Relaxed structures: SiC

In SiC, one Si atom in 27 was replaced by Nb, W or Re. All runs used one cell of 54 atoms, in which the atoms and the lattice relaxed.

Nb substituting for Si in SiC (F-43m), 1 in 27, spin-polarized, relaxed in r2SCAN:
{"group": "F-43m", "cell": {"a": 13.128}, "sites": [["C", "4d", 0.25, 0.25, 0.75], ["C", "16e", 0.0834, 0.0834, 0.4166], ["C", "16e", 0.0894, 0.0894, 0.0894], ["C", "24g", 0.0835, 0.25, 0.25], ["C", "48h", 0.0834, 0.0834, 0.7499], ["Nb", "4a", 0, 0, 0], ["Si", "16e", 0.1665, 0.1665, 0.3335], ["Si", "16e", 0.1667, 0.1667, 0.6667], ["Si", "24f", 0, 0, 0.3336], ["Si", "48h", 0.0005, 0.1682, 0.8318]]}

Nb substituting for Si in SiC (F-43m), 1 in 27, spin-polarized, relaxed in PBEsol:
{"group": "F-43m", "cell": {"a": 13.124}, "sites": [["C", "4d", 0.25, 0.25, 0.75], ["C", "16e", 0.0834, 0.0834, 0.4166], ["C", "16e", 0.0892, 0.0892, 0.0892], ["C", "24g", 0.0835, 0.25, 0.25], ["C", "48h", 0.0834, 0.0834, 0.7499], ["Nb", "4a", 0, 0, 0], ["Si", "16e", 0.1665, 0.1665, 0.3335], ["Si", "16e", 0.1667, 0.1667, 0.6667], ["Si", "24f", 0, 0, 0.3336], ["Si", "48h", 0.0007, 0.1682, 0.8318]]}

W substituting for Si in SiC (F-43m), 1 in 27, spin-polarized, relaxed in r2SCAN:
{"group": "F-43m", "cell": {"a": 13.131}, "sites": [["C", "4d", 0.25, 0.25, 0.75], ["C", "16e", 0.0834, 0.0834, 0.4166], ["C", "16e", 0.0889, 0.0889, 0.0889], ["C", "24g", 0.0835, 0.25, 0.25], ["C", "48h", 0.0834, 0.0834, 0.75], ["Si", "16e", 0.1666, 0.1666, 0.3334], ["Si", "16e", 0.1666, 0.1666, 0.6666], ["Si", "24f", 0, 0, 0.3333], ["Si", "48h", 0, 0.168, 0.168], ["W", "4a", 0, 0, 0]]}

W substituting for Si in SiC (F-43m), 1 in 27, spin-polarized, relaxed in PBEsol:
{"group": "F-43m", "cell": {"a": 13.119}, "sites": [["C", "4d", 0.25, 0.25, 0.75], ["C", "16e", 0.0834, 0.0834, 0.4166], ["C", "16e", 0.0879, 0.0879, 0.0879], ["C", "24g", 0.0836, 0.25, 0.25], ["C", "48h", 0.0834, 0.0834, 0.7498], ["Si", "16e", 0.1665, 0.1665, 0.3335], ["Si", "16e", 0.1667, 0.1667, 0.6667], ["Si", "24f", 0, 0, 0.3335], ["Si", "48h", 0.0008, 0.1681, 0.8319], ["W", "4a", 0, 0, 0]]}

Re substituting for Si in SiC (F-43m), 1 in 27, spin-polarized, relaxed in r2SCAN:
{"group": "F-43m", "cell": {"a": 13.116}, "sites": [["C", "4d", 0.25, 0.25, 0.75], ["C", "16e", 0.0834, 0.0834, 0.4166], ["C", "16e", 0.0878, 0.0878, 0.0878], ["C", "24g", 0.0836, 0.25, 0.25], ["C", "48h", 0.0834, 0.0834, 0.7498], ["Re", "4a", 0, 0, 0], ["Si", "16e", 0.1665, 0.1665, 0.3335], ["Si", "16e", 0.1666, 0.1666, 0.6666], ["Si", "24f", 0, 0, 0.3335], ["Si", "48h", 0.0008, 0.168, 0.832]]}

Re substituting for Si in SiC (F-43m), 1 in 27, spin-polarized, relaxed in PBEsol (doubtful):
{"group": "F-43m", "cell": {"a": 13.115}, "sites": [["C", "4d", 0.25, 0.25, 0.75], ["C", "16e", 0.0834, 0.0834, 0.4166], ["C", "16e", 0.0873, 0.0873, 0.0873], ["C", "24g", 0.0837, 0.25, 0.25], ["C", "48h", 0.0834, 0.0834, 0.7498], ["Re", "4a", 0, 0, 0], ["Si", "16e", 0.1665, 0.1665, 0.3335], ["Si", "16e", 0.1667, 0.1667, 0.6667], ["Si", "24f", 0, 0, 0.3334], ["Si", "48h", 0.0008, 0.168, 0.832]]}
